Orthorhombic Pb2ZnSSe2 from first principles

This crystal was built from Cd2ZnSSe2 (Cmc21) by replacing Cd by Pb.

How was it computed?
The geometry is from r2SCAN (VASP, 450 eV cutoff) under symmetry constraints. Single-point runs followed with G0W0@r2SCAN (VASP). Values from PBEsol (VASP) follow a separate relaxation.

Computing times, on virtual CPUs of a shared Intel Xeon server
Method | k-points | One run
r2SCAN (VASP) | 5×5×5 | not given
r2SCAN (GPAW) | 5×5×5 | 29 min on 8 CPUs
PBEsol (VASP) | 5×5×5 | not given
r2SCAN+rVV10 (VASP) | 5×5×5 | not given
HSE06 (VASP) | 3×3×3 | not given
G0W0@r2SCAN (VASP) | 2×2×2 | not given
evGW0@r2SCAN (VASP) | 2×2×2 | not given
One run is the wall time to compute the 12-atom cell from scratch, at fixed geometry with those k-points, plus any analysis of its bands, orbitals and charges, which differs between methods.

The cell's proportions changed by 55% as it relaxed. The G0W0@r2SCAN gap is rough, as its basis and k-mesh aren't fully converged. Spin-orbit coupling is left out of the properties listed below, though the crystal holds Pb. The formation energy's elemental references include the S8 molecule.

What does the calculation predict?
Property | r2SCAN | G0W0@r2SCAN | PBEsol
Band gap (eV) | 1.52 | 1.70 | 0.90
Formation energy (eV/atom) | −0.683 | n/a | −0.527
Volume per atom (Å³) | 27.76 | n/a | 26.17
Harmonic-mean electron mass (m_e) | 0.285 | n/a | 0.204

In r2SCAN the gap is indirect; the valence edge is mainly Se p and S p; the conduction edge is mainly Pb p. The self-consistent evGW0@r2SCAN in the program VASP gives a band gap of 1.67 eV. HLE16 in the program VASP disagrees on the band gap, giving 2.26 eV.

What is known of its stability?
At 0 K, the machine-learned potential PET-MAD-S 1.6 finds no imaginary vibration in a supercell of 24 atoms.

Where are the atoms?
{"space_group": "Cmc21 (No. 36)", "abc_angstrom": [16.764, 6.338, 6.271], "angles": [90, 90, 90], "sites": [["S", "4a", 0, 0.6902, 0.3878], ["Zn", "4a", 0, 0.6573, 0.0145], ["Se", "8b", 0.1385, 0.2282, 0.4226], ["Pb", "8b", 0.3424, 0.2739, 0.4602]]}